Relaxed structures: BaSr2Ti3O9

One point defect at a time was put into BaSr2Ti3O9: Ti vacancy (site 1 of 2); Sr vacancy. The perfect cell has 30 atoms. Its lattice was held, and the atoms relaxed.

A neutral Ti vacancy (site 1 of 2) in BaSr2Ti3O9 (P-3m1), 30-atom cell, spin-polarized, relaxed in r2SCAN (VASP):
{"group": "P-3m1", "cell": {"a": 5.577, "c": 13.648}, "sites": [["Ba", "2c", 0, 0, 0.2427], ["O", "6i", 0.0025, 0.5012, 0.2573], ["O", "6i", 0.1676, 0.3352, 0.4199], ["O", "6i", 0.1864, 0.3727, 0.914], ["Sr", "2d", "1/3", "2/3", 0.0753], ["Sr", "2d", "1/3", "2/3", 0.5788], ["Ti", "1b", 0, 0, 0.5], ["Ti", "2d", "1/3", "2/3", 0.3388], ["Ti", "2d", "1/3", "2/3", 0.8172]]}

A neutral Ti vacancy (site 1 of 2) in BaSr2Ti3O9 (P-3m1), 30-atom cell, spin-polarized, relaxed in PBEsol (Quantum ESPRESSO):
{"group": "P-3m1", "cell": {"a": 5.549, "c": 13.578}, "sites": [["Ba", "2c", 0, 0, 0.2427], ["O", "6i", 0.0016, 0.5008, 0.256], ["O", "6i", 0.1679, 0.3357, 0.4197], ["O", "6i", 0.1813, 0.3626, 0.9147], ["Sr", "2d", "1/3", "2/3", 0.0717], ["Sr", "2d", "1/3", "2/3", 0.5802], ["Ti", "1b", 0, 0, 0.5], ["Ti", "2d", "1/3", "2/3", 0.3364], ["Ti", "2d", "1/3", "2/3", 0.8242]]}

A neutral Sr vacancy in BaSr2Ti3O9 (P-3m1), 30-atom cell, relaxed in r2SCAN (VASP):
29
Lattice="5.5773 0 0 -2.7887 4.8301 0 0 0 13.6483" pbc="T T T"
Ti 0 3.22 1.286
O 0 1.587 2.247
O -1.414 4.037 2.246
O 1.414 4.037 2.247
Sr 2.789 1.61 2.361
Ti 0 0 3.47
O 1.411 0.814 4.52
O 4.167 0.814 4.52
O 2.789 3.201 4.52
Ti 2.789 1.61 5.598
Ba 0 0 6.762
O 2.789 0.037 6.891
O 1.426 2.397 6.891
O 4.151 2.397 6.891
Ti 0 3.22 7.837
O 0 1.621 9.133
Sr 2.789 1.61 9.101
O -1.385 4.019 9.133
O 1.384 4.019 9.133
Ti 0 0 10.193
O 1.408 0.813 11.349
O 4.169 0.813 11.349
O 2.789 3.204 11.349
Sr 0 3.22 11.355
Ti 2.789 1.61 12.541
Ba 0 0 13.639
O 2.789 0.002 13.64
O 1.396 2.414 13.64
O 4.182 2.414 13.64

A neutral Sr vacancy in BaSr2Ti3O9 (P-3m1), 30-atom cell, relaxed in PBEsol (Quantum ESPRESSO):
29
Lattice="5.5493 0 0 -2.7746 4.8058 0 0 0 13.5777" pbc="T T T"
Ti 0 3.204 1.271
O -0.001 1.58 2.235
O -1.408 4.017 2.234
O 1.406 4.017 2.235
Sr 2.775 1.602 2.352
Ti 0.001 0 3.449
O 1.405 0.811 4.495
O 4.145 0.811 4.496
O 2.775 3.183 4.495
Ti 2.776 1.601 5.57
Ba 0.001 0 6.729
O 2.775 0.039 6.86
O 1.421 2.384 6.86
O 4.128 2.383 6.86
Ti 0.001 3.203 7.8
O 0 1.617 9.09
Sr 2.775 1.602 9.053
O -1.375 3.998 9.09
O 1.375 3.998 9.09
Ti 0 0 10.139
O 1.401 0.81 11.29
O 4.146 0.81 11.289
Sr 0 3.204 11.292
O 2.774 3.187 11.29
Ti 2.775 1.602 12.474
Ba 0 0 13.566
O 2.774 0 13.568
O -1.387 2.403 13.568
O 1.386 2.404 13.569
